Relaxed structures: Nb3Si2

In Nb3Si2, one Nb atom in 18 (6-fold site) was replaced by Zn, Sr or Ir. All runs used one cell of 30 atoms, in which the atoms and the lattice relaxed.

Zn substituting for Nb (6-fold site) in Nb3Si2 (P4/mbm), 1 in 18, relaxed in r2SCAN:
{"group": "Amm2", "cell": {"a": 10.491, "b": 9.507, "c": 9.538}, "sites": [["Nb", "2a", 0, 0, 0.3252], ["Nb", "4c", 0.3341, 0, 0.673], ["Nb", "4c", 0.3342, 0, 0.3288], ["Nb", "4d", 0, 0.1722, 0.0085], ["Nb", "4e", 0.5, 0.2499, 0.7497], ["Nb", "8f", 0.1657, 0.248, 0.7499], ["Nb", "8f", 0.3334, 0.1711, 0.9996], ["Si", "2b", 0.5, 0, 0.1274], ["Si", "2b", 0.5, 0, 0.8737], ["Si", "4c", 0.1601, 0, 0.871], ["Si", "4c", 0.17, 0, 0.1276], ["Si", "4e", 0.5, 0.1274, 0.4997], ["Si", "8f", 0.1675, 0.1268, 0.4988], ["Zn", "2a", 0, 0, 0.6637]]}

Zn substituting for Nb (6-fold site) in Nb3Si2 (P4/mbm), 1 in 18, relaxed in PBEsol:
{"group": "Amm2", "cell": {"a": 10.391, "b": 9.468, "c": 9.503}, "sites": [["Nb", "2a", 0, 0, 0.3257], ["Nb", "4c", 0.334, 0, 0.3293], ["Nb", "4c", 0.334, 0, 0.6729], ["Nb", "4d", 0, 0.1716, 0.009], ["Nb", "4e", 0.5, 0.2498, 0.7497], ["Nb", "8f", 0.1657, 0.248, 0.75], ["Nb", "8f", 0.3332, 0.1704, 0.9994], ["Si", "2b", 0.5, 0, 0.1279], ["Si", "2b", 0.5, 0, 0.8733], ["Si", "4c", 0.159, 0, 0.8699], ["Si", "4c", 0.1701, 0, 0.1281], ["Si", "4e", 0.5, 0.1281, 0.4998], ["Si", "8f", 0.1674, 0.1275, 0.4988], ["Zn", "2a", 0, 0, 0.6628]]}

Zn substituting for Nb (6-fold site) in Nb3Si2 (P4/mbm), 1 in 18, relaxed in r2SCAN+SOC:
{"group": "Amm2", "cell": {"a": 10.492, "b": 9.507, "c": 9.537}, "sites": [["Nb", "2a", 0, 0, 0.3253], ["Nb", "4c", 0.334, 0, 0.6729], ["Nb", "4c", 0.3342, 0, 0.3289], ["Nb", "4d", 0, 0.1722, 0.0083], ["Nb", "4e", 0.5, 0.2499, 0.7497], ["Nb", "8f", 0.1657, 0.2481, 0.7499], ["Nb", "8f", 0.3334, 0.1711, 0.9997], ["Si", "2b", 0.5, 0, 0.1274], ["Si", "2b", 0.5, 0, 0.8737], ["Si", "4c", 0.1601, 0, 0.8709], ["Si", "4c", 0.17, 0, 0.1276], ["Si", "4e", 0.5, 0.1274, 0.4997], ["Si", "8f", 0.1675, 0.1268, 0.4988], ["Zn", "2a", 0, 0, 0.6638]]}

Zn substituting for Nb (6-fold site) in Nb3Si2 (P4/mbm), 1 in 18, relaxed in HSE06:
{"group": "Amm2", "cell": {"a": 10.474, "b": 9.468, "c": 9.494}, "sites": [["Nb", "2a", 0, 0, 0.3248], ["Nb", "4c", 0.3341, 0, 0.6729], ["Nb", "4c", 0.3342, 0, 0.3288], ["Nb", "4d", 0, 0.1724, 0.0083], ["Nb", "4e", 0.5, 0.25, 0.7496], ["Nb", "8f", 0.1663, 0.2484, 0.7498], ["Nb", "8f", 0.3337, 0.1713, 0.9997], ["Si", "2b", 0.5, 0, 0.128], ["Si", "2b", 0.5, 0, 0.8731], ["Si", "4c", 0.1613, 0, 0.871], ["Si", "4c", 0.1702, 0, 0.1281], ["Si", "4e", 0.5, 0.1279, 0.4997], ["Si", "8f", 0.1678, 0.1274, 0.4986], ["Zn", "2a", 0, 0, 0.665]]}

Zn substituting for Nb (6-fold site) in Nb3Si2 (P4/mbm), 1 in 18, relaxed in HISS:
{"group": "Amm2", "cell": {"a": 10.457, "b": 9.437, "c": 9.459}, "sites": [["Nb", "2a", 0, 0, 0.3244], ["Nb", "4c", 0.3339, 0, 0.6731], ["Nb", "4c", 0.3344, 0, 0.3288], ["Nb", "4d", 0, 0.1726, 0.0081], ["Nb", "4e", 0.5, 0.2498, 0.2497], ["Nb", "8f", 0.1662, 0.2484, 0.7498], ["Nb", "8f", 0.3338, 0.1715, 0.9998], ["Si", "2b", 0.5, 0, 0.1278], ["Si", "2b", 0.5, 0, 0.8734], ["Si", "4c", 0.1613, 0, 0.8714], ["Si", "4c", 0.1703, 0, 0.1279], ["Si", "4e", 0.5, 0.1275, 0.4998], ["Si", "8f", 0.1679, 0.1271, 0.4987], ["Zn", "2a", 0, 0, 0.6642]]}

Sr substituting for Nb (6-fold site) in Nb3Si2 (P4/mbm), 1 in 18, relaxed in r2SCAN:
{"group": "Amm2", "cell": {"a": 10.676, "b": 9.531, "c": 9.637}, "sites": [["Nb", "2a", 0, 0, 0.3229], ["Nb", "4c", 0.336, 0, 0.3249], ["Nb", "4c", 0.3372, 0, 0.6709], ["Nb", "4d", 0, 0.1704, 0.0029], ["Nb", "4e", 0.5, 0.2494, 0.7495], ["Nb", "8f", 0.1762, 0.2481, 0.2489], ["Nb", "8f", 0.3381, 0.1717, 0.0028], ["Si", "2b", 0.5, 0, 0.1276], ["Si", "2b", 0.5, 0, 0.8734], ["Si", "4c", 0.1687, 0, 0.1277], ["Si", "4c", 0.1778, 0, 0.8804], ["Si", "4e", 0.5, 0.1263, 0.4983], ["Si", "8f", 0.172, 0.1292, 0.4955], ["Sr", "2a", 0, 0, 0.6782]]}

Sr substituting for Nb (6-fold site) in Nb3Si2 (P4/mbm), 1 in 18, relaxed in PBEsol:
{"group": "Amm2", "cell": {"a": 10.572, "b": 9.484, "c": 9.589}, "sites": [["Nb", "2a", 0, 0, 0.3236], ["Nb", "4c", 0.3356, 0, 0.3253], ["Nb", "4c", 0.337, 0, 0.6706], ["Nb", "4d", 0, 0.1701, 0.0026], ["Nb", "4e", 0.5, 0.2494, 0.7496], ["Nb", "8f", 0.1756, 0.2482, 0.249], ["Nb", "8f", 0.3376, 0.1714, 0.0028], ["Si", "2b", 0.5, 0, 0.1281], ["Si", "2b", 0.5, 0, 0.8729], ["Si", "4c", 0.1683, 0, 0.128], ["Si", "4c", 0.1773, 0, 0.8792], ["Si", "4e", 0.5, 0.1269, 0.4984], ["Si", "8f", 0.1713, 0.1295, 0.4958], ["Sr", "2a", 0, 0, 0.678]]}

Sr substituting for Nb (6-fold site) in Nb3Si2 (P4/mbm), 1 in 18, relaxed in r2SCAN+SOC:
{"group": "Amm2", "cell": {"a": 10.676, "b": 9.531, "c": 9.635}, "sites": [["Nb", "2a", 0, 0, 0.3229], ["Nb", "4c", 0.336, 0, 0.3249], ["Nb", "4c", 0.3371, 0, 0.6709], ["Nb", "4d", 0, 0.1704, 0.0029], ["Nb", "4e", 0.5, 0.2494, 0.7495], ["Nb", "8f", 0.1762, 0.2481, 0.2489], ["Nb", "8f", 0.3381, 0.1717, 0.0027], ["Si", "2b", 0.5, 0, 0.1276], ["Si", "2b", 0.5, 0, 0.8734], ["Si", "4c", 0.1687, 0, 0.1277], ["Si", "4c", 0.1777, 0, 0.8804], ["Si", "4e", 0.5, 0.1263, 0.4983], ["Si", "8f", 0.172, 0.1292, 0.4955], ["Sr", "2a", 0, 0, 0.6781]]}

Sr substituting for Nb (6-fold site) in Nb3Si2 (P4/mbm), 1 in 18, relaxed in HSE06:
{"group": "Amm2", "cell": {"a": 10.636, "b": 9.494, "c": 9.59}, "sites": [["Nb", "2a", 0, 0, 0.3228], ["Nb", "4c", 0.3358, 0, 0.3248], ["Nb", "4c", 0.337, 0, 0.6714], ["Nb", "4d", 0, 0.1705, 0.003], ["Nb", "4e", 0.5, 0.2495, 0.7493], ["Nb", "8f", 0.1761, 0.2477, 0.2491], ["Nb", "8f", 0.338, 0.1717, 0.0024], ["Si", "2b", 0.5, 0, 0.1281], ["Si", "2b", 0.5, 0, 0.8729], ["Si", "4c", 0.1689, 0, 0.1279], ["Si", "4c", 0.1769, 0, 0.8794], ["Si", "4e", 0.5, 0.1268, 0.4983], ["Si", "8f", 0.1718, 0.1297, 0.4962], ["Sr", "2a", 0, 0, 0.6774]]}

Sr substituting for Nb (6-fold site) in Nb3Si2 (P4/mbm), 1 in 18, relaxed in HISS:
{"group": "Amm2", "cell": {"a": 10.62, "b": 9.462, "c": 9.557}, "sites": [["Nb", "2a", 0, 0, 0.3222], ["Nb", "4c", 0.336, 0, 0.3247], ["Nb", "4c", 0.337, 0, 0.6718], ["Nb", "4d", 0, 0.1707, 0.0029], ["Nb", "4e", 0.5, 0.2495, 0.7493], ["Nb", "8f", 0.176, 0.2476, 0.2492], ["Nb", "8f", 0.3381, 0.1718, 0.0022], ["Si", "2b", 0.5, 0, 0.1278], ["Si", "2b", 0.5, 0, 0.8734], ["Si", "4c", 0.1691, 0, 0.1276], ["Si", "4c", 0.1765, 0, 0.8795], ["Si", "4e", 0.5, 0.1264, 0.4983], ["Si", "8f", 0.1718, 0.1293, 0.4964], ["Sr", "2a", 0, 0, 0.6773]]}

Ir substituting for Nb (6-fold site) in Nb3Si2 (P4/mbm), 1 in 18, relaxed in r2SCAN:
{"group": "Amm2", "cell": {"a": 10.371, "b": 9.545, "c": 9.578}, "sites": [["Ir", "2a", 0, 0, 0.625], ["Nb", "2a", 0, 0, 0.3212], ["Nb", "4c", 0.3306, 0, 0.6762], ["Nb", "4c", 0.3347, 0, 0.3327], ["Nb", "4d", 0, 0.173, 0.0147], ["Nb", "4e", 0.5, 0.2492, 0.252], ["Nb", "8f", 0.1619, 0.2482, 0.7534], ["Nb", "8f", 0.3323, 0.1712, 0.0005], ["Si", "2b", 0.5, 0, 0.1283], ["Si", "2b", 0.5, 0, 0.8751], ["Si", "4c", 0.1391, 0, 0.8621], ["Si", "4c", 0.1708, 0, 0.1271], ["Si", "4e", 0.5, 0.1271, 0.5044], ["Si", "8f", 0.1678, 0.127, 0.4991]]}

Ir substituting for Nb (6-fold site) in Nb3Si2 (P4/mbm), 1 in 18, relaxed in PBEsol:
{"group": "Amm2", "cell": {"a": 10.279, "b": 9.505, "c": 9.54}, "sites": [["Ir", "2a", 0, 0, 0.6267], ["Nb", "2a", 0, 0, 0.3218], ["Nb", "4c", 0.3303, 0, 0.6762], ["Nb", "4c", 0.3348, 0, 0.333], ["Nb", "4d", 0, 0.1727, 0.0152], ["Nb", "4e", 0.5, 0.2495, 0.2517], ["Nb", "8f", 0.1618, 0.248, 0.7532], ["Nb", "8f", 0.3323, 0.1703, 0.0001], ["Si", "2b", 0.5, 0, 0.1288], ["Si", "2b", 0.5, 0, 0.8744], ["Si", "4c", 0.1391, 0, 0.8619], ["Si", "4c", 0.1712, 0, 0.1279], ["Si", "4e", 0.5, 0.1279, 0.5042], ["Si", "8f", 0.1681, 0.1277, 0.4988]]}

Ir substituting for Nb (6-fold site) in Nb3Si2 (P4/mbm), 1 in 18, relaxed in r2SCAN+SOC:
{"group": "Amm2", "cell": {"a": 10.373, "b": 9.544, "c": 9.578}, "sites": [["Ir", "2a", 0, 0, 0.6252], ["Nb", "2a", 0, 0, 0.3214], ["Nb", "4c", 0.3306, 0, 0.6761], ["Nb", "4c", 0.3347, 0, 0.3327], ["Nb", "4d", 0, 0.173, 0.0147], ["Nb", "4e", 0.5, 0.2492, 0.252], ["Nb", "8f", 0.1619, 0.2481, 0.7534], ["Nb", "8f", 0.3323, 0.1711, 0.0005], ["Si", "2b", 0.5, 0, 0.1282], ["Si", "2b", 0.5, 0, 0.8751], ["Si", "4c", 0.1393, 0, 0.8622], ["Si", "4c", 0.1708, 0, 0.1272], ["Si", "4e", 0.5, 0.1272, 0.5043], ["Si", "8f", 0.1678, 0.127, 0.499]]}

Ir substituting for Nb (6-fold site) in Nb3Si2 (P4/mbm), 1 in 18, relaxed in HSE06:
{"group": "Amm2", "cell": {"a": 10.346, "b": 9.505, "c": 9.538}, "sites": [["Ir", "2a", 0, 0, 0.6236], ["Nb", "2a", 0, 0, 0.3206], ["Nb", "4c", 0.3305, 0, 0.6763], ["Nb", "4c", 0.3349, 0, 0.3329], ["Nb", "4d", 0, 0.1727, 0.0144], ["Nb", "4e", 0.5, 0.249, 0.2523], ["Nb", "8f", 0.1618, 0.2484, 0.7537], ["Nb", "8f", 0.3324, 0.1716, 0.0009], ["Si", "2b", 0.5, 0, 0.1289], ["Si", "2b", 0.5, 0, 0.8748], ["Si", "4c", 0.1384, 0, 0.8607], ["Si", "4c", 0.171, 0, 0.1274], ["Si", "4e", 0.5, 0.1275, 0.5046], ["Si", "8f", 0.1677, 0.1275, 0.4992]]}

Ir substituting for Nb (6-fold site) in Nb3Si2 (P4/mbm), 1 in 18, relaxed in HISS:
{"group": "Amm2", "cell": {"a": 10.334, "b": 9.474, "c": 9.503}, "sites": [["Ir", "2a", 0, 0, 0.6232], ["Nb", "2a", 0, 0, 0.3204], ["Nb", "4c", 0.3306, 0, 0.6764], ["Nb", "4c", 0.335, 0, 0.3326], ["Nb", "4d", 0, 0.1731, 0.0139], ["Nb", "4e", 0.5, 0.2487, 0.2524], ["Nb", "8f", 0.1619, 0.2485, 0.7537], ["Nb", "8f", 0.3323, 0.1719, 0.0011], ["Si", "2b", 0.5, 0, 0.1284], ["Si", "2b", 0.5, 0, 0.8751], ["Si", "4c", 0.1386, 0, 0.8612], ["Si", "4c", 0.1707, 0, 0.1271], ["Si", "4e", 0.5, 0.1271, 0.5047], ["Si", "8f", 0.1677, 0.1271, 0.4993]]}
